Relaxed structures: NiSi

In NiSi, one Si atom in 16 was replaced by Al, Ge or In. All runs used one cell of 32 atoms, in which the atoms and the lattice relaxed.

NiSi (P213), relaxed in r2SCAN+rVV10:
{"group": "P2_13", "cell": {"a": 4.455}, "sites": [["Ni", "4a", 0.1489, 0.8511, 0.3511], ["Si", "4a", 0.1531, 0.6531, 0.8469]]}

NiSi (P213), relaxed in HSE06:
{"group": "P2_13", "cell": {"a": 4.464}, "sites": [["Ni", "4a", 0.1467, 0.8533, 0.3533], ["Si", "4a", 0.1532, 0.6532, 0.8468]]}

NiSi (P213), relaxed in HSE03:
{"group": "P2_13", "cell": {"a": 4.469}, "sites": [["Ni", "4a", 0.1466, 0.8534, 0.3534], ["Si", "4a", 0.1533, 0.6533, 0.8467]]}

Al substituting for Si in NiSi (P213), 1 in 16, relaxed in r2SCAN:
{"group": "R3", "cell": {"a": 12.608, "c": 7.773}, "sites": [["Al", "3a", 0, 0, 0.403], ["Ni", "3a", 0, 0, 0.0937], ["Ni", "9b", 0.002, 0.5015, 0.101], ["Ni", "9b", 0.016, 0.6347, 0.6331], ["Ni", "9b", 0.0161, 0.1348, 0.6404], ["Ni", "9b", 0.0336, 0.2167, 0.9659], ["Ni", "9b", 0.1793, 0.4611, 0.9627], ["Si", "9b", 0.0007, 0.5014, 0.4025], ["Si", "9b", 0.0502, 0.853, 0.1991], ["Si", "9b", 0.0521, 0.3531, 0.1982], ["Si", "9b", 0.1359, 0.1168, 0.867], ["Si", "9b", 0.1503, 0.7004, 0.1978]]}

Al substituting for Si in NiSi (P213), 1 in 16, relaxed in PBEsol:
{"group": "R3", "cell": {"a": 12.617, "c": 7.779}, "sites": [["Al", "3a", 0, 0, 0.4036], ["Ni", "3a", 0, 0, 0.0939], ["Ni", "9b", 0.0019, 0.5015, 0.1007], ["Ni", "9b", 0.0161, 0.6347, 0.6331], ["Ni", "9b", 0.0162, 0.1349, 0.6405], ["Ni", "9b", 0.0335, 0.2167, 0.9661], ["Ni", "9b", 0.1794, 0.4612, 0.9627], ["Si", "9b", 0.0007, 0.5014, 0.4029], ["Si", "9b", 0.0504, 0.8533, 0.1989], ["Si", "9b", 0.0521, 0.3534, 0.1981], ["Si", "9b", 0.1359, 0.1166, 0.8668], ["Si", "9b", 0.15, 0.7003, 0.1977]]}

Al substituting for Si in NiSi (P213), 1 in 16, relaxed in r2SCAN+rVV10:
{"group": "R3", "cell": {"a": 12.582, "c": 7.755}, "sites": [["Al", "3a", 0, 0, 0.403], ["Ni", "3a", 0, 0, 0.0937], ["Ni", "9b", 0.0019, 0.5015, 0.1008], ["Ni", "9b", 0.0161, 0.6348, 0.6331], ["Ni", "9b", 0.0162, 0.1348, 0.6403], ["Ni", "9b", 0.0335, 0.2168, 0.966], ["Ni", "9b", 0.1794, 0.4612, 0.9628], ["Si", "9b", 0.0007, 0.5014, 0.4026], ["Si", "9b", 0.0502, 0.853, 0.1991], ["Si", "9b", 0.0521, 0.3531, 0.1982], ["Si", "9b", 0.1359, 0.1168, 0.867], ["Si", "9b", 0.1503, 0.7004, 0.1979]]}

Al substituting for Si in NiSi (P213), 1 in 16, relaxed in HSE06:
{"group": "R3", "cell": {"a": 12.6, "c": 7.773}, "sites": [["Al", "3a", 0, 0, 0.4031], ["Ni", "3a", 0, 0, 0.0945], ["Ni", "9b", 0.0021, 0.5017, 0.1031], ["Ni", "9b", 0.0148, 0.1342, 0.6398], ["Ni", "9b", 0.0155, 0.6346, 0.6324], ["Ni", "9b", 0.0343, 0.2165, 0.9651], ["Ni", "9b", 0.1784, 0.4606, 0.9624], ["Si", "9b", 0.0008, 0.5014, 0.4026], ["Si", "9b", 0.0501, 0.8527, 0.1992], ["Si", "9b", 0.0521, 0.353, 0.198], ["Si", "9b", 0.1357, 0.1165, 0.8669], ["Si", "9b", 0.1499, 0.7005, 0.198]]}

Al substituting for Si in NiSi (P213), 1 in 16, relaxed in HSE03:
{"group": "R3", "cell": {"a": 12.615, "c": 7.781}, "sites": [["Al", "3a", 0, 0, 0.4033], ["Ni", "3a", 0, 0, 0.0946], ["Ni", "9b", 0.002, 0.5017, 0.1031], ["Ni", "9b", 0.0147, 0.1342, 0.6398], ["Ni", "9b", 0.0153, 0.6345, 0.6324], ["Ni", "9b", 0.0344, 0.2164, 0.9652], ["Ni", "9b", 0.1783, 0.4607, 0.9623], ["Si", "9b", 0.0008, 0.5014, 0.4027], ["Si", "9b", 0.0501, 0.8529, 0.1992], ["Si", "9b", 0.0521, 0.3531, 0.198], ["Si", "9b", 0.1358, 0.1165, 0.8668], ["Si", "9b", 0.1498, 0.7005, 0.1979]]}

Ge substituting for Si in NiSi (P213), 1 in 16, relaxed in r2SCAN:
{"group": "R3", "cell": {"a": 12.651, "c": 7.775}, "sites": [["Ge", "3a", 0, 0, 0.4042], ["Ni", "3a", 0, 0, 0.0964], ["Ni", "9b", 0.0015, 0.501, 0.1016], ["Ni", "9b", 0.0151, 0.6323, 0.6329], ["Ni", "9b", 0.0157, 0.1359, 0.6386], ["Ni", "9b", 0.0335, 0.2159, 0.9664], ["Ni", "9b", 0.18, 0.4617, 0.9632], ["Si", "9b", 0, 0.5006, 0.4025], ["Si", "9b", 0.051, 0.3523, 0.1982], ["Si", "9b", 0.052, 0.852, 0.1966], ["Si", "9b", 0.1353, 0.1163, 0.8658], ["Si", "9b", 0.1475, 0.7, 0.2008]]}

Ge substituting for Si in NiSi (P213), 1 in 16, relaxed in PBEsol:
{"group": "R3", "cell": {"a": 12.658, "c": 7.78}, "sites": [["Ge", "3a", 0, 0, 0.4046], ["Ni", "3a", 0, 0, 0.0957], ["Ni", "9b", 0.0015, 0.501, 0.1011], ["Ni", "9b", 0.0154, 0.6326, 0.633], ["Ni", "9b", 0.016, 0.136, 0.6388], ["Ni", "9b", 0.0334, 0.2159, 0.9666], ["Ni", "9b", 0.1801, 0.4617, 0.9633], ["Si", "9b", 0, 0.5006, 0.403], ["Si", "9b", 0.0512, 0.3527, 0.1981], ["Si", "9b", 0.052, 0.8524, 0.1968], ["Si", "9b", 0.1355, 0.1161, 0.8656], ["Si", "9b", 0.1473, 0.6998, 0.2003]]}

Ge substituting for Si in NiSi (P213), 1 in 16, relaxed in r2SCAN+rVV10:
{"group": "R3", "cell": {"a": 12.625, "c": 7.754}, "sites": [["Ge", "3a", 0, 0, 0.4043], ["Ni", "3a", 0, 0, 0.0965], ["Ni", "9b", 0.0015, 0.5009, 0.1013], ["Ni", "9b", 0.0153, 0.6325, 0.633], ["Ni", "9b", 0.0158, 0.1359, 0.6384], ["Ni", "9b", 0.0334, 0.2159, 0.9664], ["Ni", "9b", 0.1803, 0.4619, 0.9634], ["Si", "9b", 0.051, 0.3522, 0.1982], ["Si", "9b", 0.052, 0.852, 0.1967], ["Si", "9b", 0.1352, 0.1163, 0.8658], ["Si", "9b", 0.1475, 0.6999, 0.2008], ["Si", "9b", 0.1661, 0.8327, 0.7359]]}

Ge substituting for Si in NiSi (P213), 1 in 16, relaxed in HSE06:
{"group": "R3", "cell": {"a": 12.651, "c": 7.77}, "sites": [["Ge", "3a", 0, 0, 0.4039], ["Ni", "3a", 0, 0, 0.0978], ["Ni", "9b", 0.0013, 0.5011, 0.1039], ["Ni", "9b", 0.0137, 0.6318, 0.6323], ["Ni", "9b", 0.0141, 0.1352, 0.6376], ["Ni", "9b", 0.0344, 0.2151, 0.9659], ["Ni", "9b", 0.1784, 0.4611, 0.9625], ["Si", "9b", 0.0001, 0.5006, 0.4028], ["Si", "9b", 0.0509, 0.3524, 0.1979], ["Si", "9b", 0.0519, 0.8521, 0.1968], ["Si", "9b", 0.1353, 0.1162, 0.8657], ["Si", "9b", 0.1474, 0.6998, 0.2006]]}

Ge substituting for Si in NiSi (P213), 1 in 16, relaxed in HSE03:
{"group": "R3", "cell": {"a": 12.664, "c": 7.78}, "sites": [["Ge", "3a", 0, 0, 0.404], ["Ni", "3a", 0, 0, 0.0977], ["Ni", "9b", 0.0014, 0.5011, 0.1039], ["Ni", "9b", 0.0137, 0.6317, 0.6323], ["Ni", "9b", 0.0141, 0.1352, 0.6378], ["Ni", "9b", 0.0344, 0.2151, 0.9659], ["Ni", "9b", 0.1783, 0.461, 0.9624], ["Si", "9b", 0.0001, 0.5006, 0.4029], ["Si", "9b", 0.0509, 0.3525, 0.1979], ["Si", "9b", 0.0519, 0.8522, 0.1967], ["Si", "9b", 0.1354, 0.1162, 0.8657], ["Si", "9b", 0.1473, 0.6999, 0.2006]]}

In substituting for Si in NiSi (P213), 1 in 16, relaxed in r2SCAN:
{"group": "R3", "cell": {"a": 12.671, "c": 7.87}, "sites": [["In", "3a", 0, 0, 0.4053], ["Ni", "3a", 0, 0, 0.0848], ["Ni", "9b", 0.0048, 0.5037, 0.1023], ["Ni", "9b", 0.0139, 0.6328, 0.6332], ["Ni", "9b", 0.0153, 0.139, 0.6503], ["Ni", "9b", 0.0323, 0.2155, 0.9662], ["Ni", "9b", 0.1752, 0.4537, 0.957], ["Si", "9b", 0.0009, 0.5031, 0.4014], ["Si", "9b", 0.0523, 0.8525, 0.1929], ["Si", "9b", 0.0525, 0.354, 0.1962], ["Si", "9b", 0.1379, 0.1186, 0.8678], ["Si", "9b", 0.1487, 0.7034, 0.2027]]}

In substituting for Si in NiSi (P213), 1 in 16, relaxed in PBEsol:
{"group": "R3", "cell": {"a": 12.672, "c": 7.874}, "sites": [["In", "3a", 0, 0, 0.4059], ["Ni", "3a", 0, 0, 0.0854], ["Ni", "9b", 0.0044, 0.5036, 0.1015], ["Ni", "9b", 0.0141, 0.6328, 0.6332], ["Ni", "9b", 0.0155, 0.1391, 0.6504], ["Ni", "9b", 0.0323, 0.2154, 0.9667], ["Ni", "9b", 0.1751, 0.4539, 0.9573], ["Si", "9b", 0.0008, 0.5029, 0.4017], ["Si", "9b", 0.0523, 0.8529, 0.1934], ["Si", "9b", 0.0523, 0.3545, 0.1962], ["Si", "9b", 0.1378, 0.1183, 0.8675], ["Si", "9b", 0.1484, 0.7028, 0.2018]]}

In substituting for Si in NiSi (P213), 1 in 16, relaxed in r2SCAN+rVV10:
{"group": "R3", "cell": {"a": 12.647, "c": 7.845}, "sites": [["In", "3a", 0, 0, 0.4055], ["Ni", "3a", 0, 0, 0.0849], ["Ni", "9b", 0.0047, 0.5036, 0.1021], ["Ni", "9b", 0.0141, 0.633, 0.6331], ["Ni", "9b", 0.0154, 0.1391, 0.6499], ["Ni", "9b", 0.0322, 0.2156, 0.9663], ["Ni", "9b", 0.1756, 0.454, 0.9575], ["Si", "9b", 0.0008, 0.503, 0.4015], ["Si", "9b", 0.0523, 0.3538, 0.1963], ["Si", "9b", 0.0523, 0.8525, 0.1931], ["Si", "9b", 0.1378, 0.1185, 0.8676], ["Si", "9b", 0.1486, 0.7032, 0.2025]]}

In substituting for Si in NiSi (P213), 1 in 16, relaxed in HSE06:
{"group": "R3", "cell": {"a": 12.668, "c": 7.865}, "sites": [["In", "3a", 0, 0, 0.4049], ["Ni", "3a", 0, 0, 0.0845], ["Ni", "9b", 0.0048, 0.5045, 0.1055], ["Ni", "9b", 0.0132, 0.6327, 0.6325], ["Ni", "9b", 0.0132, 0.1386, 0.6491], ["Ni", "9b", 0.0336, 0.2151, 0.9657], ["Ni", "9b", 0.1738, 0.4534, 0.9565], ["Si", "9b", 0.0011, 0.5028, 0.4019], ["Si", "9b", 0.0518, 0.3538, 0.1955], ["Si", "9b", 0.0519, 0.8522, 0.1933], ["Si", "9b", 0.1375, 0.1181, 0.8676], ["Si", "9b", 0.1481, 0.7037, 0.2026]]}

In substituting for Si in NiSi (P213), 1 in 16, relaxed in HSE03:
{"group": "R3", "cell": {"a": 12.684, "c": 7.875}, "sites": [["In", "3a", 0, 0, 0.4052], ["Ni", "3a", 0, 0, 0.0846], ["Ni", "9b", 0.0049, 0.5045, 0.1057], ["Ni", "9b", 0.013, 0.1385, 0.6493], ["Ni", "9b", 0.013, 0.6325, 0.6325], ["Ni", "9b", 0.0336, 0.215, 0.9657], ["Ni", "9b", 0.1736, 0.4534, 0.9563], ["Si", "9b", 0.0011, 0.5029, 0.402], ["Si", "9b", 0.0519, 0.354, 0.1954], ["Si", "9b", 0.0519, 0.8523, 0.1932], ["Si", "9b", 0.1376, 0.1182, 0.8675], ["Si", "9b", 0.1481, 0.7037, 0.2026]]}
